Relaxed structures: PdCrO2

In PdCrO2, every Pd atom was replaced by Cu or Pt. Each began in the structure of PdCrO2, and the atoms and the lattice relaxed within its symmetry.

PdCrO2 (C2/m), spin-polarized, relaxed in PBEsol (Quantum ESPRESSO):
{"group": "C2/m", "cell": {"a": 4.858, "b": 2.927, "c": 6.278, "beta": 104.18}, "sites": [["Cr", "2d", 0, 0.5, 0.5], ["O", "4i", 0.1055, 0, 0.33], ["Pd", "2a", 0, 0, 0]]}

CuCrO2 (C2/m), spin-polarized, relaxed in PBE (SIESTA):
{"group": "C2/m", "cell": {"a": 5.062, "b": 3.001, "c": 6.024, "beta": 105.56}, "sites": [["Cr", "2d", 0, 0.5, 0.5], ["Cu", "2a", 0, 0, 0], ["O", "4i", 0.1055, 0, 0.3227]]}

CuCrO2 (C2/m), held on the lattice of PdCrO2, spin-polarized, relaxed in PBEsol (Quantum ESPRESSO):
{"group": "C2/m", "cell": {"a": 4.858, "b": 2.927, "c": 6.278, "beta": 104.18}, "sites": [["Cr", "2d", 0, 0.5, 0.5], ["Cu", "2a", 0, 0, 0], ["O", "4i", 0.1017, 0, 0.3178]]}
